Relaxed structures: Zr5BSn3

In Zr5BSn3, every Zr atom was replaced by Sc, Ti, Hf or Ta. Each began in the structure of Zr5BSn3, and the atoms and the lattice relaxed within its symmetry.

Sc5BSn3 (P63/mcm), relaxed in PBEsol (Quantum ESPRESSO):
{"group": "P6_3/mcm", "cell": {"a": 8.448, "c": 5.918}, "sites": [["B", "2b", 0, 0, 0], ["Sc", "4d", "1/3", "2/3", 0], ["Sc", "6g", 0, 0.2258, 0.25], ["Sn", "6g", 0, 0.4016, 0.75]]}

Ti5BSn3 (P63/mcm), relaxed in PBEsol (Quantum ESPRESSO):
{"group": "P6_3/mcm", "cell": {"a": 8.019, "c": 5.372}, "sites": [["B", "2b", 0, 0, 0], ["Sn", "6g", 0, 0.3977, 0.75], ["Ti", "4d", "1/3", "2/3", 0], ["Ti", "6g", 0, 0.2266, 0.25]]}

Hf5BSn3 (P63/mcm), relaxed in PBEsol (Quantum ESPRESSO):
{"group": "P6_3/mcm", "cell": {"a": 8.385, "c": 5.691}, "sites": [["B", "2b", 0, 0, 0], ["Hf", "4d", "1/3", "2/3", 0], ["Hf", "6g", 0, 0.2301, 0.25], ["Sn", "6g", 0, 0.3994, 0.75]]}

Ta5BSn3 (P63/mcm), relaxed in PBEsol (Quantum ESPRESSO):
{"group": "P6_3/mcm", "cell": {"a": 8.097, "c": 5.427}, "sites": [["B", "2b", 0, 0, 0], ["Sn", "6g", 0, 0.4016, 0.75], ["Ta", "4d", "1/3", "2/3", 0], ["Ta", "6g", 0, 0.2322, 0.25]]}

Ta5BSn3 (P63/mcm), held on the lattice of Zr5BSn3, relaxed in r2SCAN (VASP):
{"group": "P6_3/mcm", "cell": {"a": 8.552, "c": 5.831}, "sites": [["B", "2b", 0, 0, 0], ["Sn", "6g", 0, 0.4062, 0.75], ["Ta", "4d", "1/3", "2/3", 0], ["Ta", "6g", 0, 0.207, 0.25]]}

Ta5BSn3 (P63/mcm), held on the lattice of Zr5BSn3, relaxed in PBEsol (Quantum ESPRESSO):
{"group": "P6_3/mcm", "cell": {"a": 8.471, "c": 5.75}, "sites": [["B", "2b", 0, 0, 0], ["Sn", "6g", 0, 0.4053, 0.75], ["Ta", "4d", "1/3", "2/3", 0], ["Ta", "6g", 0, 0.212, 0.25]]}
